Relaxed structures: Fe2Co3Ni3

One point defect at a time was put into Fe2Co3Ni3: Co-on-Fe antisite (next to 8 Co and 4 Ni); Ni-on-Fe antisite (next to 4 Co and 8 Ni). The perfect cell has 32 atoms. Its lattice was held, and the atoms relaxed.

A neutral Co-on-Fe antisite (next to 8 Co and 4 Ni) in Fe2Co3Ni3 (P4mm), 32-atom cell, spin-polarized, relaxed in PBEsol (VASP):
{"group": "I4mm", "cell": {"a": 6.974, "c": 13.918}, "sites": [["Co", "2a", 0, 0, 0.9977], ["Co", "8c", 0.2484, 0.2484, 0.9998], ["Co", "8d", 0, 0.2479, 0.8757], ["Co", "8d", 0, 0.2509, 0.375], ["Fe", "2a", 0, 0, 0.2529], ["Fe", "2a", 0, 0, 0.4985], ["Fe", "2a", 0, 0, 0.7511], ["Fe", "4b", 0, 0.5, 0.2514], ["Fe", "4b", 0, 0.5, 0.499], ["Ni", "8c", 0.2497, 0.2497, 0.7501], ["Ni", "8d", 0, 0.2491, 0.1247], ["Ni", "8d", 0, 0.25, 0.6245]]}

A neutral Ni-on-Fe antisite (next to 4 Co and 8 Ni) in Fe2Co3Ni3 (P4mm), 32-atom cell, spin-polarized, relaxed in PBEsol (VASP):
{"group": "I4mm", "cell": {"a": 6.974, "c": 13.918}, "sites": [["Co", "8c", 0.2498, 0.2498, 0.4999], ["Co", "8d", 0, 0.2471, 0.3738], ["Co", "8d", 0, 0.2509, 0.875], ["Fe", "2a", 0, 0, 0.4996], ["Fe", "2a", 0, 0, 0.7523], ["Fe", "2a", 0, 0, 0.9982], ["Fe", "4b", 0, 0.5, 0.2517], ["Fe", "4b", 0, 0.5, 0.4998], ["Ni", "2a", 0, 0, 0.2512], ["Ni", "8c", 0.2498, 0.2498, 0.2505], ["Ni", "8d", 0, 0.2494, 0.1247], ["Ni", "8d", 0, 0.2498, 0.625]]}
